Relaxed structures: Li2InRhO4

In Li2InRhO4, every In atom was replaced by Al, Ga or Tl. Each began in the structure of Li2InRhO4, and the atoms and the lattice relaxed within its symmetry.

Li2InRhO4 (P2/m), relaxed in PBEsol (our DFT code):
{"group": "P2/m", "cell": {"a": 5.163, "b": 3.119, "c": 5.302, "beta": 109.7}, "sites": [["In", "1e", 0.5, 0.5, 0], ["Li", "1a", 0, 0, 0], ["Li", "1f", 0, 0.5, 0.5], ["O", "2m", 0.257, 0, 0.7438], ["O", "2n", 0.2704, 0.5, 0.2769], ["Rh", "1g", 0.5, 0, 0.5]]}

Li2InRhO4 (P2/m), relaxed in optB88-vdW (VASP):
{"group": "P2/m", "cell": {"a": 5.208, "b": 3.146, "c": 5.361, "beta": 109.84}, "sites": [["In", "1e", 0.5, 0.5, 0], ["Li", "1a", 0, 0, 0], ["Li", "1f", 0, 0.5, 0.5], ["O", "2m", 0.256, 0, 0.7444], ["O", "2n", 0.2672, 0.5, 0.2736], ["Rh", "1g", 0.5, 0, 0.5]]}

Li2InRhO4 (P2/m), relaxed in HSE06 (our DFT code):
{"group": "P2/m", "cell": {"a": 5.186, "b": 3.104, "c": 5.296, "beta": 109.56}, "sites": [["In", "1e", 0.5, 0.5, 0], ["Li", "1a", 0, 0, 0], ["Li", "1f", 0, 0.5, 0.5], ["O", "2m", 0.2613, 0, 0.7458], ["O", "2n", 0.2714, 0.5, 0.2747], ["Rh", "1g", 0.5, 0, 0.5]]}

Li2AlRhO4 (P2/m), relaxed in PBEsol (our DFT code):
{"group": "P2/m", "cell": {"a": 5.027, "b": 2.901, "c": 5.069, "beta": 109.64}, "sites": [["Al", "1e", 0.5, 0.5, 0], ["Li", "1a", 0, 0, 0], ["Li", "1f", 0, 0.5, 0.5], ["O", "2m", 0.2782, 0, 0.7749], ["O", "2n", 0.2767, 0.5, 0.2371], ["Rh", "1g", 0.5, 0, 0.5]]}

Li2GaRhO4 (P2/m), relaxed in PBEsol (our DFT code):
{"group": "P2/m", "cell": {"a": 5.043, "b": 2.972, "c": 5.154, "beta": 109.76}, "sites": [["Ga", "1e", 0.5, 0.5, 0], ["Li", "1a", 0, 0, 0], ["Li", "1f", 0, 0.5, 0.5], ["O", "2m", 0.271, 0, 0.7631], ["O", "2n", 0.2751, 0.5, 0.2504], ["Rh", "1g", 0.5, 0, 0.5]]}

Li2GaRhO4 (P2/m), relaxed in HSE06 (our DFT code):
{"group": "P2/m", "cell": {"a": 5.063, "b": 2.96, "c": 5.134, "beta": 109.6}, "sites": [["Ga", "1e", 0.5, 0.5, 0], ["Li", "1a", 0, 0, 0], ["Li", "1f", 0, 0.5, 0.5], ["O", "2m", 0.2738, 0, 0.7641], ["O", "2n", 0.2759, 0.5, 0.2497], ["Rh", "1g", 0.5, 0, 0.5]]}

Li2TlRhO4 (P2/m), unstable to distortion according to a learned potential, relaxed in PBEsol (our DFT code):
{"group": "P2/m", "cell": {"a": 5.302, "b": 3.108, "c": 5.723, "beta": 114.71}, "sites": [["Li", "1a", 0, 0, 0], ["Li", "1f", 0, 0.5, 0.5], ["O", "2m", 0.2616, 0, 0.6999], ["O", "2n", 0.2688, 0.5, 0.2724], ["Rh", "1g", 0.5, 0, 0.5], ["Tl", "1e", 0.5, 0.5, 0]]}

Li2TlRhO4 (P2/m), unstable to distortion according to a learned potential, relaxed in optB88-vdW (VASP):
{"group": "P2/m", "cell": {"a": 5.321, "b": 3.147, "c": 5.749, "beta": 114.03}, "sites": [["Li", "1a", 0, 0, 0], ["Li", "1f", 0, 0.5, 0.5], ["O", "2m", 0.258, 0, 0.7035], ["O", "2n", 0.2647, 0.5, 0.2724], ["Rh", "1g", 0.5, 0, 0.5], ["Tl", "1e", 0.5, 0.5, 0]]}

Li2TlRhO4 (P2/m), unstable to distortion according to a learned potential, relaxed in HSE06 (our DFT code):
{"group": "P2/m", "cell": {"a": 5.287, "b": 3.119, "c": 5.546, "beta": 112.5}, "sites": [["Li", "1a", 0, 0, 0], ["Li", "1f", 0, 0.5, 0.5], ["O", "2m", 0.2603, 0, 0.7176], ["O", "2n", 0.2697, 0.5, 0.2734], ["Rh", "1g", 0.5, 0, 0.5], ["Tl", "1e", 0.5, 0.5, 0]]}

Li2GaRhO4 (P2/m), held on the lattice of Li2InRhO4, relaxed in r2SCAN (our DFT code):
{"group": "P2/m", "cell": {"a": 5.189, "b": 3.117, "c": 5.306, "beta": 109.69}, "sites": [["Ga", "1e", 0.5, 0.5, 0], ["Li", "1a", 0, 0, 0], ["Li", "1f", 0, 0.5, 0.5], ["O", "2m", 0.2807, 0, 0.7682], ["O", "2n", 0.2897, 0.5, 0.2546], ["Rh", "1g", 0.5, 0, 0.5]]}

Li2GaRhO4 (P2/m), held on the lattice of Li2InRhO4, relaxed in PBEsol (our DFT code):
{"group": "P2/m", "cell": {"a": 5.163, "b": 3.119, "c": 5.302, "beta": 109.7}, "sites": [["Ga", "1e", 0.5, 0.5, 0], ["Li", "1a", 0, 0, 0], ["Li", "1f", 0, 0.5, 0.5], ["O", "2m", 0.28, 0, 0.7661], ["O", "2n", 0.2914, 0.5, 0.2588], ["Rh", "1g", 0.5, 0, 0.5]]}

Li2GaRhO4 (P2/m), held on the lattice of Li2InRhO4, relaxed in HSE06 (our DFT code):
{"group": "P2/m", "cell": {"a": 5.185, "b": 3.104, "c": 5.296, "beta": 109.55}, "sites": [["Ga", "1e", 0.5, 0.5, 0], ["Li", "1a", 0, 0, 0], ["Li", "1f", 0, 0.5, 0.5], ["O", "2m", 0.2827, 0, 0.7674], ["O", "2n", 0.2915, 0.5, 0.2569], ["Rh", "1g", 0.5, 0, 0.5]]}
